Relaxed structures: Ga5PAs4

In Ga5PAs4, every Ga atom was replaced by Al or In. Each began in the structure of Ga5PAs4, and the atoms and the lattice relaxed within its symmetry.

Al5PAs4 (I-4), held on the lattice of Ga5PAs4, relaxed in LDA (VASP):
{"group": "I-4", "cell": {"a": 8.798, "c": 5.568}, "sites": [["Al", "2c", 0, 0.5, 0.25], ["Al", "8g", 0.0977, 0.1958, 0.7574], ["As", "8g", 0.1002, 0.7018, 0.5002], ["P", "2a", 0, 0, 0]]}
